Relaxed structures: GeSi5

Films of GeSi5 with (100) faces were cut to different thicknesses. Hydrogen caps every broken bond. Indices refer to the conventional cell of the ordered crystal (Imm2). On the cubic axes of the simpler crystal in which Si and Ge aren't told apart, (100) is of the type {110}. The in-plane lattice was held at the bulk's, and all atoms relaxed.

The (100) surface of GeSi5 (Imm2), 3.9 Å film, hydrogen-capped, relaxed in PBE (Quantum ESPRESSO):
24
Lattice="11.6849 0 0 0 5.5072 0 0 0 17.4716" pbc="T T F"
H 5.842 0.866 6.489
H 1.961 0.869 6.577
H 9.724 0.869 6.577
H 0 3.302 6.572
H 3.858 3.263 6.554
H 7.827 3.263 6.554
Si 3.865 4.132 7.78
Si 7.82 4.132 7.78
Si 0 4.181 7.791
Si 1.949 5.495 7.795
Ge 5.842 5.491 7.764
Si 9.736 5.495 7.795
Si 1.978 1.378 9.691
Si 5.842 1.427 9.68
Si 9.707 1.378 9.691
Ge 0 2.737 9.708
Si 3.893 2.741 9.676
Si 7.792 2.741 9.676
H 1.984 0.509 10.918
H 5.842 0.549 10.9
H 9.701 0.509 10.918
H 3.881 3.622 10.895
H 7.804 3.622 10.895
H 0 3.62 10.983

The (100) surface of GeSi5 (Imm2), 5.8 Å film, hydrogen-capped, relaxed in PBE (Quantum ESPRESSO):
30
Lattice="11.6849 0 0 0 5.5072 0 0 0 19.4206" pbc="T T F"
H 5.842 0.86 6.497
H 0 3.317 6.538
H 1.98 0.872 6.573
H 9.705 0.872 6.573
H 3.864 3.255 6.571
H 7.821 3.255 6.571
Si 3.863 4.127 7.797
Si 7.822 4.127 7.797
Si 0 4.184 7.767
Si 1.951 5.498 7.793
Ge 5.842 5.489 7.777
Si 9.733 5.498 7.793
Si 1.973 1.362 9.71
Si 5.842 1.419 9.71
Si 9.712 1.362 9.71
Si 3.889 2.749 9.71
Si 7.796 2.749 9.71
Ge 0 2.761 9.71
Si 3.863 4.127 11.624
Si 7.822 4.127 11.624
Si 1.951 5.498 11.628
Ge 5.842 5.489 11.643
Si 9.733 5.498 11.628
Si 0 4.184 11.653
H 1.98 0.872 12.847
H 9.705 0.872 12.847
H 3.864 3.255 12.849
H 7.821 3.255 12.849
H 5.842 0.86 12.923
H 0 3.317 12.882

The (100) surface of GeSi5 (Imm2), 7.8 Å film, hydrogen-capped, relaxed in PBE (Quantum ESPRESSO):
36
Lattice="11.6849 0 0 0 5.5072 0 0 0 21.3696" pbc="T T F"
H 5.842 0.847 6.481
H 0 3.325 6.534
H 1.979 0.876 6.583
H 9.706 0.876 6.583
H 3.857 3.252 6.574
H 7.828 3.252 6.574
Si 3.861 4.126 7.799
Si 7.824 4.126 7.799
Si 0 4.185 7.769
Si 1.952 5.499 7.8
Ge 5.842 5.486 7.769
Si 9.733 5.499 7.8
Si 1.975 1.359 9.722
Si 5.842 1.418 9.699
Si 9.71 1.359 9.722
Ge 0 2.759 9.712
Si 3.89 2.751 9.715
Si 7.795 2.751 9.715
Si 3.868 4.113 11.647
Si 7.817 4.113 11.647
Ge 5.842 0.005 11.657
Si 0 4.172 11.67
Si 1.953 5.505 11.654
Si 9.732 5.505 11.654
Si 1.981 1.372 13.571
Si 5.842 1.432 13.601
Si 9.704 1.372 13.571
Ge 0 2.732 13.601
Si 3.891 2.745 13.569
Si 7.794 2.745 13.569
H 1.986 0.499 14.796
H 9.699 0.499 14.796
H 5.842 0.572 14.835
H 3.863 3.63 14.786
H 7.822 3.63 14.786
H 0 3.601 14.888
